Relaxed structures: TiTaCo6

A uniaxial stress strained TiTaCo6 along [100]. Positive strain is tensile. The atoms and the rest of the lattice relaxed, so that the only stress is the imposed one.

TiTaCo6 (P4/mmm), relaxed in PBEsol (GPAW):
{"group": "P4/mmm", "cell": {"a": 3.57, "c": 7.114}, "sites": [["Co", "1c", 0.5, 0.5, 0], ["Co", "1d", 0.5, 0.5, 0.5], ["Co", "4i", 0, 0.5, 0.2458], ["Ta", "1b", 0, 0, 0.5], ["Ti", "1a", 0, 0, 0]]}

TiTaCo6 (P4/mmm), relaxed in SCAN (VASP):
{"group": "P4/mmm", "cell": {"a": 3.559, "c": 7.106}, "sites": [["Co", "1c", 0.5, 0.5, 0], ["Co", "1d", 0.5, 0.5, 0.5], ["Co", "4i", 0, 0.5, 0.247], ["Ta", "1b", 0, 0, 0.5], ["Ti", "1a", 0, 0, 0]]}

TiTaCo6 (P4/mmm), -3% uniaxial strain along [100], relaxed in PBEsol (GPAW):
{"group": "Pmmm", "cell": {"a": 3.463, "b": 3.609, "c": 7.194}, "sites": [["Co", "1f", 0.5, 0.5, 0], ["Co", "1h", 0.5, 0.5, 0.5], ["Co", "2r", 0, 0.5, 0.2462], ["Co", "2s", 0.5, 0, 0.2456], ["Ta", "1c", 0, 0, 0.5], ["Ti", "1a", 0, 0, 0]]}

TiTaCo6 (P4/mmm), -1.5% uniaxial strain along [100], relaxed in PBEsol (GPAW):
{"group": "Pmmm", "cell": {"a": 3.516, "b": 3.589, "c": 7.153}, "sites": [["Co", "1f", 0.5, 0.5, 0], ["Co", "1h", 0.5, 0.5, 0.5], ["Co", "2r", 0, 0.5, 0.246], ["Co", "2s", 0.5, 0, 0.2457], ["Ta", "1c", 0, 0, 0.5], ["Ti", "1a", 0, 0, 0]]}

TiTaCo6 (P4/mmm), +1.5% uniaxial strain along [100], relaxed in PBEsol (GPAW):
{"group": "Pmmm", "cell": {"a": 3.552, "b": 3.623, "c": 7.078}, "sites": [["Co", "1f", 0.5, 0.5, 0], ["Co", "1h", 0.5, 0.5, 0.5], ["Co", "2r", 0, 0.5, 0.2459], ["Co", "2s", 0.5, 0, 0.2456], ["Ta", "1c", 0, 0, 0.5], ["Ti", "1a", 0, 0, 0]]}

TiTaCo6 (P4/mmm), +3% uniaxial strain along [100], relaxed in PBEsol (GPAW):
{"group": "Pmmm", "cell": {"a": 3.535, "b": 3.677, "c": 7.044}, "sites": [["Co", "1f", 0.5, 0.5, 0], ["Co", "1h", 0.5, 0.5, 0.5], ["Co", "2r", 0, 0.5, 0.246], ["Co", "2s", 0.5, 0, 0.2454], ["Ta", "1c", 0, 0, 0.5], ["Ti", "1a", 0, 0, 0]]}

TiTaCo6 (P4/mmm), +3% uniaxial strain along [100], relaxed in SCAN (VASP):
{"group": "Pmmm", "cell": {"a": 3.527, "b": 3.666, "c": 7.035}, "sites": [["Co", "1f", 0.5, 0.5, 0], ["Co", "1h", 0.5, 0.5, 0.5], ["Co", "2r", 0, 0.5, 0.2475], ["Co", "2s", 0.5, 0, 0.247], ["Ta", "1c", 0, 0, 0.5], ["Ti", "1a", 0, 0, 0]]}

TiTaCo6 (P4/mmm), +3% uniaxial strain along [100], other dimensions held, relaxed in PBEsol (GPAW):
{"group": "Pmmm", "cell": {"a": 3.57, "b": 3.677, "c": 7.114}, "sites": [["Co", "1f", 0.5, 0.5, 0], ["Co", "1h", 0.5, 0.5, 0.5], ["Co", "2r", 0, 0.5, 0.2463], ["Co", "2s", 0.5, 0, 0.2459], ["Ta", "1c", 0, 0, 0.5], ["Ti", "1a", 0, 0, 0]]}
